Relaxed structures: Y2ScGe2

Films of Y2ScGe2 were cut with (100) or (101) faces. Each has the bulk's composition, and bare surfaces. Indices refer to the conventional cell of the ordered crystal (P4/mbm). The in-plane lattice was held at the bulk's, and all atoms relaxed.

Y2ScGe2 (P4/mbm), relaxed in r2SCAN+D3(BJ):
{"group": "P4/mbm", "cell": {"a": 7.293, "c": 4.242}, "sites": [["Ge", "4h", 0.1282, 0.3718, 0.5], ["Sc", "2b", 0, 0, 0.5], ["Y", "4g", 0.1737, 0.6737, 0]]}

The (101) surface of Y2ScGe2 (P4/mbm), 9.1 Å film, relaxed in r2SCAN:
25
Lattice="7.3313 0 0 0 8.482 0 0 0 21.5488" pbc="T T F"
Y 5.911 2.181 6.661
Ge 2.722 6.723 6.805
Sc 0.098 7.426 7.083
Ge 4.664 8.208 7.46
Y 1.386 4.339 7.775
Ge 0.886 1.359 8.294
Y 4.933 5.279 8.279
Sc 3.598 2.038 8.855
Ge 6.408 2.908 9.399
Y 2.39 7.451 9.647
Y 6.048 8.428 10.109
Ge 2.708 4.44 10.318
Sc 0 5.28 10.774
Ge 4.623 6.12 11.231
Y 1.283 2.132 11.44
Y 4.941 3.108 11.902
Ge 0.923 7.652 12.15
Sc 3.733 0.039 12.693
Ge 6.445 0.719 13.255
Y 2.398 5.281 13.27
Y 5.945 6.22 13.774
Ge 2.667 2.352 14.089
Sc 7.233 3.134 14.465
Ge 4.61 3.836 14.744
Y 1.42 8.379 14.888

The (101) surface of Y2ScGe2 (P4/mbm), 9.1 Å film, relaxed in PBEsol:
25
Lattice="7.2589 0 0 0 8.3909 0 0 0 21.5488" pbc="T T F"
Y 5.879 2.089 6.711
Ge 2.704 6.572 6.851
Sc 0.085 7.332 7.13
Ge 4.613 8.085 7.522
Y 1.357 4.251 7.821
Ge 0.908 1.303 8.322
Y 4.886 5.198 8.341
Sc 3.577 2.008 8.918
Ge 6.34 2.873 9.407
Y 2.36 7.362 9.662
Y 6 8.331 10.121
Ge 2.691 4.389 10.321
Sc 0 5.223 10.774
Ge 4.568 6.058 11.228
Y 1.258 2.116 11.428
Y 4.898 3.084 11.887
Ge 0.919 7.574 12.142
Sc 3.682 0.047 12.631
Ge 6.351 0.753 13.227
Y 2.373 5.249 13.208
Y 5.902 6.195 13.728
Ge 2.646 2.362 14.027
Sc 7.174 3.115 14.419
Ge 4.555 3.875 14.698
Y 1.38 8.357 14.838

The (101) surface of Y2ScGe2 (P4/mbm), 9.1 Å film, relaxed in r2SCAN+D3(BJ):
25
Lattice="7.2938 0 0 0 8.4372 0 0 0 21.5488" pbc="T T F"
Y 5.877 2.18 6.664
Ge 2.713 6.681 6.803
Sc 0.092 7.383 7.082
Ge 4.638 8.168 7.469
Y 1.381 4.313 7.778
Ge 0.884 1.349 8.3
Y 4.913 5.252 8.286
Sc 3.583 2.03 8.87
Ge 6.376 2.892 9.404
Y 2.375 7.414 9.643
Y 6.018 8.382 10.109
Ge 2.699 4.42 10.32
Sc 0 5.252 10.774
Ge 4.595 6.084 11.229
Y 1.275 2.122 11.439
Y 4.919 3.09 11.905
Ge 0.918 7.612 12.144
Sc 3.711 0.037 12.678
Ge 6.409 0.718 13.249
Y 2.38 5.252 13.263
Y 5.913 6.191 13.771
Ge 2.656 2.336 14.08
Sc 7.201 3.121 14.467
Ge 4.58 3.823 14.746
Y 1.416 8.324 14.885
